Relaxed structures: Co2GeSi

Films of Co2GeSi with (100) faces were cut to different thicknesses. Each has the bulk's composition, and bare surfaces. Indices refer to the conventional cell of the ordered crystal (C2/m). The in-plane lattice was held at the bulk's, and all atoms relaxed.

Co2GeSi (C2/m), relaxed in PBE (GPAW):
{"group": "C2/m", "cell": {"a": 11.706, "b": 3.618, "c": 4.9, "beta": 99.11}, "sites": [["Co", "2a", 0, 0, 0], ["Co", "2c", 0, 0, 0.5], ["Co", "4i", 0.1919, 0, 0.3239], ["Ge", "4i", 0.1829, 0, 0.8165], ["Si", "4i", 0.0654, 0.5, 0.2771]]}

The (100) surface of Co2GeSi (C2/m), 5.8 Å film, relaxed in PBE (GPAW):
8
Lattice="3.6177 0 0 0 4.8998 0 0 0 17.4261" pbc="T T F"
Co 1.809 2.151 6.545
Ge 1.809 4.6 6.596
Si 0 2.151 7.908
Co 1.809 0.926 8.713
Co 1.809 3.376 8.713
Si 0 4.6 9.519
Ge 1.809 2.151 10.83
Co 1.809 4.6 10.881

The (100) surface of Co2GeSi (C2/m), 11.6 Å film, relaxed in PBE (GPAW):
16
Lattice="3.6177 0 0 0 4.8998 0 0 0 23.2018" pbc="T T F"
Co 1.809 2.13 6.53
Ge 1.809 4.617 6.58
Si 0 2.154 7.886
Co 1.809 0.958 8.739
Co 1.809 3.41 8.661
Si 0 4.59 9.465
Ge 1.809 2.179 10.824
Co 1.809 4.59 10.92
Co 0 3.087 12.282
Ge 0 0.598 12.378
Si 1.809 3.086 13.737
Co 0 1.819 14.462
Co 0 4.267 14.541
Si 1.809 0.623 15.316
Ge 0 3.06 16.622
Co 0 0.647 16.672

The (100) surface of Co2GeSi (C2/m), 17.3 Å film, relaxed in PBE (GPAW):
24
Lattice="3.6177 0 0 0 4.8998 0 0 0 28.9776" pbc="T T F"
Co 1.809 2.128 6.527
Ge 1.809 4.614 6.575
Si 0 2.149 7.883
Co 1.809 0.954 8.734
Co 1.809 3.407 8.656
Si 0 4.587 9.461
Ge 1.809 2.176 10.816
Co 1.809 4.586 10.917
Co 0 3.08 12.271
Ge 0 0.613 12.371
Si 1.809 3.097 13.723
Co 0 1.851 14.489
Co 0 4.301 14.489
Si 1.809 0.606 15.254
Ge 0 3.09 16.607
Co 0 0.623 16.707
Co 1.809 4.017 18.061
Ge 1.809 1.527 18.161
Si 0 4.015 19.516
Co 1.809 2.749 20.243
Co 1.809 0.295 20.321
Si 0 1.554 21.094
Ge 1.809 3.989 22.403
Co 1.809 1.575 22.451
